Crystal record: Lu2GaScSe6 (P-6m2)

Lu2GaScSe6 was modelled from Lu2GaAlO6 (P-6m2; itself made from InGaO3 by substitution) by replacing Al by Sc, then replacing O by Se.

Structure relaxed by LDA in the program VASP. Also run on that structure: MS2 (GPAW). Relaxed separately: the machine-learned potential MACE-MPA-0.

Computing times, on virtual CPUs of a shared server
Method | k-points | One run
LDA (VASP) | 7×7×2 | not given
MS2 (GPAW) | 7×7×2 | 14 min on 8 CPUs
MACE-MPA-0 | n/a | under 1 s on 1 CPU
One run is the wall time to compute the 10-atom cell from scratch, at fixed geometry with those k-points, plus any analysis of its bands, orbitals and charges, which differs between methods.

A machine-learned potential finds that this structure, once disturbed, distorts and gains at least 66 meV per atom.

The crystal is hexagonal (P-6m2). Its primitive cell in JSON:
{"lattice_angstrom": [[2.1279, 3.6856, 0.0], [2.1279, -3.6856, 0.0], [0.0, 0.0, -16.0143]], "species": ["Se", "Se", "Se", "Se", "Se", "Se", "Sc", "Ga", "Lu", "Lu"], "fractional": [[0.3333, 0.6667, 0.1676], [0.6667, 0.3333, 0.6611], [0.6667, 0.3333, 0.3389], [0.3333, 0.6667, 0.8324], [0.0, 0.0, 0.0], [0.0, 0.0, 0.5], [0.3333, 0.6667, 0.0], [0.6667, 0.3333, 0.5], [0.0, 0.0, 0.2547], [0.0, 0.0, 0.7453]]}

At 0 K, LDA finds it unstable, with imaginary vibration at the zone centre (down to 126i cm⁻¹).

Property | LDA | MACE-MPA-0 | MS2
Band gap (eV) | 0.00 | n/a | 0.18
Formation energy (eV/atom) | −1.282 | −1.345 | n/a
Volume per atom (Å³) | 25.12 | 26.74 | n/a
Bulk modulus (GPa) | n/a | 57 | n/a
Highest TO phonon at Γ (cm⁻¹) | 324 | 269 | n/a

It has no band gap in LDA.